Relaxed structures: Y2ScGa9

One point defect at a time was put into Y2ScGa9: Ga vacancy (site 3 of 4); Y vacancy. The perfect cell has 48 atoms. Its lattice was held, and the atoms relaxed.

Y2ScGa9 (P4/mmm), relaxed in r2SCAN:
{"group": "P4/mmm", "cell": {"a": 4.198, "c": 12.559}, "sites": [["Ga", "1c", 0.5, 0.5, 0], ["Ga", "2e", 0, 0.5, 0.5], ["Ga", "2h", 0.5, 0.5, 0.3332], ["Ga", "4i", 0, 0.5, 0.1578], ["Sc", "1a", 0, 0, 0], ["Y", "2g", 0, 0, 0.3284]]}

A neutral Ga vacancy (site 3 of 4) in Y2ScGa9 (P4/mmm), 48-atom cell, relaxed in r2SCAN:
{"group": "I4mm", "cell": {"a": 8.395, "c": 25.118}, "sites": [["Ga", "2a", 0, 0, 0.085], ["Ga", "2a", 0, 0, 0.248], ["Ga", "2a", 0, 0, 0.5879], ["Ga", "2a", 0, 0, 0.7501], ["Ga", "2a", 0, 0, 0.9145], ["Ga", "4b", 0, 0.5, 0.0771], ["Ga", "4b", 0, 0.5, 0.2525], ["Ga", "4b", 0, 0.5, 0.4182], ["Ga", "8d", 0, 0.24, 0.4995], ["Ga", "8d", 0, 0.2448, 0.3295], ["Ga", "8d", 0, 0.2459, 0.9999], ["Ga", "8d", 0, 0.2502, 0.829], ["Ga", "8d", 0, 0.2516, 0.6716], ["Ga", "8d", 0, 0.2522, 0.171], ["Sc", "8c", 0.2494, 0.2494, 0.2497], ["Y", "8c", 0.2497, 0.2497, 0.4143], ["Y", "8c", 0.2498, 0.2498, 0.5863]]}

A neutral Ga vacancy (site 3 of 4) in Y2ScGa9 (P4/mmm), 48-atom cell, relaxed in PBEsol:
{"group": "I4mm", "cell": {"a": 8.329, "c": 24.894}, "sites": [["Ga", "2a", 0, 0, 0.0844], ["Ga", "2a", 0, 0, 0.2481], ["Ga", "2a", 0, 0, 0.5871], ["Ga", "2a", 0, 0, 0.7502], ["Ga", "2a", 0, 0, 0.9151], ["Ga", "4b", 0, 0.5, 0.0795], ["Ga", "4b", 0, 0.5, 0.2522], ["Ga", "4b", 0, 0.5, 0.4168], ["Ga", "8d", 0, 0.2421, 0.4993], ["Ga", "8d", 0, 0.2447, 0.3299], ["Ga", "8d", 0, 0.2482, 0.9999], ["Ga", "8d", 0, 0.2503, 0.8294], ["Ga", "8d", 0, 0.2514, 0.6712], ["Ga", "8d", 0, 0.252, 0.1706], ["Sc", "8c", 0.2495, 0.2495, 0.2497], ["Y", "8c", 0.2497, 0.2497, 0.586], ["Y", "8c", 0.2498, 0.2498, 0.4145]]}

A neutral Y vacancy in Y2ScGa9 (P4/mmm), 48-atom cell, relaxed in r2SCAN:
{"group": "I4mm", "cell": {"a": 8.395, "c": 25.118}, "sites": [["Ga", "8c", 0.2326, 0.2326, 0.1658], ["Ga", "8c", 0.2494, 0.2494, 0.0007], ["Ga", "8c", 0.2495, 0.2495, 0.333], ["Ga", "8d", 0, 0.2366, 0.0836], ["Ga", "8d", 0, 0.2368, 0.2458], ["Ga", "8d", 0, 0.2505, 0.9214], ["Ga", "8d", 0, 0.2508, 0.4213], ["Ga", "8d", 0, 0.2509, 0.7492], ["Ga", "8d", 0, 0.2513, 0.5791], ["Sc", "2a", 0, 0, 0.5002], ["Sc", "2a", 0, 0, 0.9998], ["Sc", "4b", 0, 0.5, 0.0007], ["Y", "2a", 0, 0, 0.3366], ["Y", "2a", 0, 0, 0.6641], ["Y", "2a", 0, 0, 0.8353], ["Y", "4b", 0, 0.5, 0.1641], ["Y", "4b", 0, 0.5, 0.3353]]}

A neutral Y vacancy in Y2ScGa9 (P4/mmm), 48-atom cell, relaxed in PBEsol:
{"group": "I4mm", "cell": {"a": 8.329, "c": 24.894}, "sites": [["Ga", "8c", 0.2346, 0.2346, 0.1656], ["Ga", "8c", 0.2493, 0.2493, 0.0007], ["Ga", "8c", 0.2495, 0.2495, 0.3334], ["Ga", "8d", 0, 0.2376, 0.0835], ["Ga", "8d", 0, 0.238, 0.2461], ["Ga", "8d", 0, 0.2502, 0.921], ["Ga", "8d", 0, 0.2505, 0.421], ["Ga", "8d", 0, 0.2511, 0.7492], ["Ga", "8d", 0, 0.2515, 0.5795], ["Sc", "2a", 0, 0, 0.5003], ["Sc", "2a", 0, 0, 0.9998], ["Sc", "4b", 0, 0.5, 0.0005], ["Y", "2a", 0, 0, 0.3363], ["Y", "2a", 0, 0, 0.6642], ["Y", "2a", 0, 0, 0.835], ["Y", "4b", 0, 0.5, 0.1642], ["Y", "4b", 0, 0.5, 0.3353]]}
